Li2CdMnF7 (Imma)

The starting structure is that of Na2MgFeF7 (Imma), with Fe replaced by Mn, Mg replaced by Cd, and Na replaced by Li.

Method
VASP relaxed the atoms and the lattice in PBE+U, with PBE PAW potentials (Li_sv, F, Mn_pv, Cd), a 520 eV cutoff, Gaussian smearing of 0.05 eV, U = 3.9 eV on Mn d and 4×4×4 k-points along the computed cell's own vectors. r2SCAN was run once at that geometry, with no U, from the same starting spins. The spins are collinear and spin–orbit coupling is left out, so no moment has an orbital part. An atom's moment is the part within a sphere round it, so the atoms' moments needn't add up to the cell's. In a test, such moments on V to Ni lay typically 0.2 to 0.4 μB from measured ordered moments. In a test, a search of spin orders like the one below ended with antiparallel spins for three in four known antiferromagnets, and with parallel ones for seven in eight ferromagnets.

Computing times, on virtual CPUs of a shared Intel Xeon server
Method | k-points | Work | Runs | Total CPU time
PBE+U (VASP) | 4×4×4 | 1 cell of 22 atoms, relaxed | 3 | 91 min
r2SCAN (VASP) | 4×4×4 | 1 cell of 22 atoms, fixed geometry | 1 | 78 min
A total includes any relaxation, mostly from another method's geometry, and further runs for band edges, spin states, other properties or references, whose cells and meshes can differ.

A machine-learned potential finds that the relaxed structure, once disturbed, distorts and gains about 100 meV per atom or more. The PBE+U formation energy is against the pure elements, each relaxed by the same method but with no U on Mn. It includes the fitted corrections of Wang et al. (2021) that the Materials Project uses: −0.462 eV for each F and −1.668 eV for each Mn. In a test on known compounds, such values lay typically 0.05 eV per atom from measured enthalpies, and over 0.18 in one case of ten. It doesn't show whether the crystal is stable against other compounds.

Structure
The crystal is orthorhombic (Imma). Its 22-atom cell in extended XYZ format, in Å:
22
Lattice="-3.8643 5.2574 3.692 3.8643 -5.2574 3.692 3.8643 5.2574 -3.692" pbc="T T T"
Li 0 0 0
Li 0 5.257 0
Li 1.932 -2.629 1.846
Li 1.932 2.629 -1.846
F 0 0.478 5.701
F 3.864 -0.478 2.009
F 1.394 1.308 3.629
F -1.394 3.95 3.629
F 1.394 3.95 3.629
F 2.47 6.565 -0.063
F 1.394 -1.308 3.755
F 2.47 1.308 0.063
F 5.258 1.308 0.063
F 2.47 3.95 0.063
F 3.864 2.629 2.861
F 3.864 4.78 -2.009
F 0 5.735 1.683
F 0 2.629 0.831
Mn 0 0 3.692
Mn 3.864 0 0
Cd -1.932 2.629 1.846
Cd 1.932 2.629 1.846

Spin moments in μB, in the same order of atoms:
PBE+U: 0.00 0.00 0.00 0.00 0.05 0.05 −0.01 −0.01 −0.01 −0.01 −0.01 −0.01 −0.01 −0.01 0.00 0.05 0.05 0.00 3.82 3.82 0.00 0.00
r2SCAN: 0.00 0.00 0.00 0.00 0.07 0.07 0.00 0.00 0.00 0.00 0.00 0.00 0.00 0.00 0.00 0.07 0.07 0.00 3.74 3.74 0.00 0.00

Results
Net spin moment of the 22-atom cell: PBE+U gives 8.00 μB, r2SCAN gives 8.00 μB
Formation energy: PBE+U gives −2.732 eV/atom
Volume: PBE+U gives 13.64 Å³ per atom

In PBE+U the state given has parallel spins, and a gap at the computed k-points. Its spins started with sizes of 5 μB on Mn. The crystal was first relaxed from a start with parallel spins, and one other pattern of signs was then tried at that geometry. The first state is the one given. The other had antiparallel spins that cancel, and lay within 1 meV per atom of Mn of it, above or below. So small a difference leaves the true order open. The relaxation kept the symmetry of the atoms and their starting spins. Any distortions of under 0.02 Å were then averaged out.